Monoclinic Pb2ZnSnSe2S2 from first principles

This crystal was modelled from Pb2CdSnSe4 (P2/m) by making a 3 + 3 superlattice of Se and S (100) planes (on the ordered crystal's own axes), then replacing Cd by Zn.

We optimised the atoms and lattice with plane-wave PBEsol in VASP, keeping the symmetry. We then ran the hybrid HSE06 (VASP) and r2SCAN (VASP) on the result.

Computing times, on virtual CPUs of a shared Intel Xeon server
Method | k-points | One run
PBEsol (VASP) | 5×3×1 | 5.9 min on 2 CPUs
r2SCAN (VASP) | 5×3×1 | 8.3 min on 4 CPUs
MS-B86bl (VASP) | 5×3×1 | 8.8 min on 4 CPUs
N12-SX (VASP) | 3×2×1 | 6.3 min on 16 CPUs
HSE06 (VASP) | 4×2×1 | 15 min on 16 CPUs
One run is the wall time to compute the 24-atom cell from scratch, at fixed geometry with those k-points, plus any analysis of its bands, orbitals and charges, which differs between methods. Semilocal runs correct the energies, forces and stresses of HSE06 (VASP) for a coarse k-mesh, and a single run's time leaves them out.

An atom moved by 0.9 Å as the cell relaxed, so its bonds may not be those that it was built with. Spin-orbit coupling is left out of the properties listed below, though the crystal holds Pb. The formation energy's elemental references include the S8 molecule. The HSE06 k-mesh is coarse, which can put its gap about 0.1 eV off.

The crystal is monoclinic (Pm). Its primitive cell in extended XYZ format, in Å:
24
Lattice="0 -4.0395 0 -0.0227 0 7.0908 -20.7557 0 -0.0308" pbc="T T T"
S -1.379 0 4.193
S -8.569 0 2.563
S -4.761 0 6.833
S -1.802 -2.02 1.111
S -7.942 -2.02 6.768
S -5.383 -2.02 3.242
Se -15.4 0 6.804
Se -19.267 0 2.265
Se -12.471 0 5.043
Se -15.539 -2.02 3.425
Se -19.111 -2.02 5.62
Se -11.628 -2.02 1.444
Zn -0.521 -2.02 3.161
Zn -14.311 -2.02 5.593
Zn -7.343 -2.02 1.937
Sn -3.603 0 2.177
Sn -17.421 0 4.515
Sn -9.972 0 0.273
Pb -0.17 0 6.883
Pb -13.741 0 2.265
Pb -6.844 0 5.071
Pb -3.37 -2.02 5.638
Pb -17.509 -2.02 0.977
Pb -10.55 -2.02 4.043

Property | Method and value
Band gap (eV) | PBEsol gives 0.00, HSE06 gives 0.30, r2SCAN gives 0.15
Formation energy (eV/atom) | PBEsol gives −0.463
Volume per atom (Å³) | PBEsol gives 24.77

It has no band gap in PBEsol. The machine-learned potential PET-MAD-S 1.6 has no result, as it relaxes the crystal to another structure.